Relaxed structures: CaRhF6

In CaRhF6, every F atom was replaced by H, Cl or Br. Each began in the structure of CaRhF6, and the atoms and the lattice relaxed within its symmetry.

CaRhF6 (R-3), spin-polarized, relaxed in r2SCAN (VASP) (doubtful):
{"group": "R-3", "cell": {"a": 5.196, "c": 14.712}, "sites": [["Ca", "3a", 0, 0, 0], ["F", "18f", 0.0046, 0.7041, 0.4232], ["Rh", "3b", 0, 0, 0.5]]}

CaRhF6 (R-3), spin-polarized, relaxed in PBEsol (Quantum ESPRESSO):
{"group": "R-3", "cell": {"a": 5.447, "c": 14.424}, "sites": [["Ca", "3a", 0, 0, 0], ["F", "18f", 0.0317, 0.6328, 0.2437], ["Rh", "3b", 0, 0, 0.5]]}

CaRhH6 (R-3m), unstable to distortion according to a learned potential, relaxed in PBEsol (Quantum ESPRESSO):
{"group": "R-3m", "cell": {"a": 4.813, "c": 9.713}, "sites": [["Ca", "3a", 0, 0, 0], ["H", "18h", 0.0287, 0.5144, 0.9012], ["Rh", "3b", 0, 0, 0.5]]}

CaRhCl6 (R-3), relaxed in PBEsol (Quantum ESPRESSO):
{"group": "R-3", "cell": {"a": 6.165, "c": 16.757}, "sites": [["Ca", "3a", 0, 0, 0], ["Cl", "18f", 0.0076, 0.6295, 0.0888], ["Rh", "3b", 0, 0, 0.5]]}

CaRhBr6 (R-3), relaxed in PBEsol (Quantum ESPRESSO):
{"group": "R-3", "cell": {"a": 6.528, "c": 17.573}, "sites": [["Br", "18f", 0.0022, 0.3763, 0.0883], ["Ca", "3a", 0, 0, 0], ["Rh", "3b", 0, 0, 0.5]]}
